Relaxed structures: BaTiO3

A uniaxial stress strained BaTiO3 along [111]. Positive strain is tensile. The atoms and the rest of the lattice relaxed, so that the only stress is the imposed one.

BaTiO3 (Pm-3m), -1.2% uniaxial strain along [111], relaxed in PBEsol:
{"group": "R-3m", "cell": {"a": 5.629, "c": 6.793}, "sites": [["Ba", "3b", 0, 0, 0.5], ["O", "9d", 0, 0.5, 0.5], ["Ti", "3a", 0, 0, 0]]}

BaTiO3 (Pm-3m), -2.4% uniaxial strain along [111], relaxed in PBEsol:
{"group": "R-3m", "cell": {"a": 5.645, "c": 6.711}, "sites": [["Ba", "3b", 0, 0, 0.5], ["O", "9d", 0, 0.5, 0.5], ["Ti", "3a", 0, 0, 0]]}

BaTiO3 (Pm-3m), -3.6% uniaxial strain along [111], relaxed in PBEsol:
{"group": "R-3m", "cell": {"a": 5.661, "c": 6.628}, "sites": [["Ba", "3b", 0, 0, 0.5], ["O", "9d", 0, 0.5, 0.5], ["Ti", "3a", 0, 0, 0]]}

BaTiO3 (Pm-3m), -3.6% uniaxial strain along [111], other dimensions held, relaxed in PBEsol:
{"group": "R-3m", "cell": {"a": 5.614, "c": 6.628}, "sites": [["Ba", "3b", 0, 0, 0.5], ["O", "9d", 0, 0.5, 0.5], ["Ti", "3a", 0, 0, 0]]}
